Orthorhombic CoCuF4 from first principles

This crystal was derived from CuF2 (Pnnm) by making a 1 + 1 superlattice of Cu and Co (001) planes.

How was it computed?
The geometry is from r2SCAN (VASP, 520 eV cutoff) under symmetry constraints. Values from PBEsol (VASP) follow a separate relaxation.

Computing times, on virtual CPUs of a shared Intel Xeon server
Method | k-points | One run
r2SCAN (VASP) | 11×7×7 | not given
r2SCAN (GPAW) | 11×7×7 | 3.9 min on 8 CPUs
PBEsol (VASP) | 11×7×7 | not given
TPSS (VASP) | 11×7×7 | not given
v2-sregTM (VASP) | 11×7×7 | not given
HSE06 (VASP) | 6×4×4 | not given
PBEsol+DMFT (w2dynamics) | 10×8×8 | not given
One run is the wall time to compute the 6-atom cell from scratch, at fixed geometry with those k-points, plus any analysis of its bands, orbitals and charges, which differs between methods. DMFT's k-points and times are for primitive cells, which can have fewer atoms, and one run covers its bands and all the iterations of its loop.

A machine-learned potential finds that this structure, once disturbed, distorts and gains at least 9 meV per atom. r2SCAN often misses the gap of magnetic compounds like this one. The density of states is a broadened average over interpolated bands, and can be 20% or more from the value at the Fermi level itself. Bulk CoCuF4 (1 + 1 superlattice) was computed with parallel spins. At its relaxed geometry under PBEsol, one antiparallel start ends within 15 meV per magnetic atom, so the true order is left open. A review of the runs doubts the spin moment per atom and density of states from vdW-DF-cx (SIESTA) and LDA (GPAW), as the run may have ended in a false, metastable or unconverged electronic or spin state.

Where are the atoms?
The crystal is orthorhombic (Cmmm). Its primitive cell in fractional coordinates:
a, b, c = 3.254, 4.566, 4.566 Å; α, β, γ = 88.35°, 90°, 90°
F 0 0.7026 0.7026
F 0 0.2974 0.2974
F 0.5 0.8001 0.1999
F 0.5 0.1999 0.8001
Co 0 0 0
Cu 0.5 0.5 0.5

What does the calculation predict?
Property | Method and value
Formation energy (eV/atom) | r2SCAN gives −2.041, PBEsol gives −1.593
Spin moment per atom (μB) | r2SCAN gives 0.67, PBEsol gives 0.67
Volume per atom (Å³) | r2SCAN gives 11.30, PBEsol gives 11.30
Density of states within 0.4 eV of E_F (states/eV per atom) | r2SCAN gives 0.29, PBEsol gives 0.74

It has no band gap in r2SCAN, and the states at the Fermi level are mainly Cu d and Co d. LDA in the program GPAW disagrees on the density of states within 0.4 eV of E_F, giving 1.00 states/eV per atom. Local-orbital vdW-DF-cx in the program SIESTA disagrees on the density of states within 0.4 eV of E_F, giving 0.95 states/eV per atom. Dynamical mean-field theory (PBEsol+DMFT in w2dynamics; U = 8.1 eV and J = 0.88 eV on Co d; U = 9.4 eV and J = 0.98 eV on Cu d; a static U of 12 eV on F p) describes the paramagnet at 600 K. Such results depend on U and J, and a gap is typically 0.6 eV off. The paramagnet is an insulator, whose states are 89% Co and Cu d just below the gap and 97% just above. It has a gap of about 6.2 eV and unscreened d moments of up to 2.9 μB.

What is known of its stability?
At 0 K, the machine-learned potential PET-OMat-S finds it unstable, with imaginary vibration at the zone centre (down to 175i cm⁻¹).